CaMgNH (I41md)

CaMgNH was modelled from CaMgNF (I-4m2; itself made from Mg2NF by substitution) by replacing F by H, then rearranging the Mg and Ca atoms into a pattern of space group I41md.

Method
The geometry is from PBE (ABINIT, 42 Ha cutoff) under symmetry constraints. Single-point runs followed with G0W0@PBE (VASP). Values from the machine-learned potential PET-OMAD-S+D3(BJ) follow a separate relaxation.

Computing times, on virtual CPUs of a shared server
Method | k-points | One run
PBE (ABINIT) | 6×6×6 | 1.8 min on 12 CPUs
GLLB-SC (GPAW) | 6×6×6 | not given
r2SCAN0 (VASP) | 3×3×3 | not given
G0W0@PBE (VASP) | 3×3×3 | not given
PET-OMAD-S+D3(BJ) | n/a | under 1 s on 1 CPU
One run is the wall time to compute the 8-atom cell from scratch, at fixed geometry with those k-points, plus any analysis of its bands, orbitals and charges, which differs between methods.

A machine-learned potential finds that this structure, once disturbed, distorts and gains at least 16 meV per atom. The G0W0@PBE k-mesh misses a band edge, which was reached by a step of 0.43 eV along the PBE bands.

Properties
Band gap (eV): PBE gives 1.62, G0W0@PBE gives 2.59
Formation energy (eV/atom): PBE gives −0.614, PET-OMAD-S+D3(BJ) gives −0.790
Volume per atom (Å³): PBE gives 13.59, PET-OMAD-S+D3(BJ) gives 12.57
Bulk modulus (GPa): PET-OMAD-S+D3(BJ) gives 70

In PBE the gap is indirect; the valence edge is mainly N p; the conduction edge is mainly Mg s, Ca d and N p. GLLB-SC in the program GPAW disagrees on the band gap, giving 3.77 eV. The hybrid r2SCAN0 in the program VASP disagrees on the band gap, giving 3.67 eV.

Stability
At 0 K, PBE in the program VASP finds no imaginary vibration at the zone centre.

Structure
The crystal is tetragonal (I41md). Its primitive cell in POSCAR format:
CaMgNH
1.0
0 0.0001 4.6345
0 -4.6345 0.0001
5.0603 -2.3172 2.3173
N H Mg Ca
2 2 2 2
Direct
0.0057 0.0057 0.9887
0.7557 0.2557 0.4887
0.5079 0.5079 0.9842
0.2579 0.7579 0.4842
0.9651 0.4651 0.0698
0.2151 0.2151 0.5698
0.5213 0.0213 0.9573
0.7713 0.7713 0.4573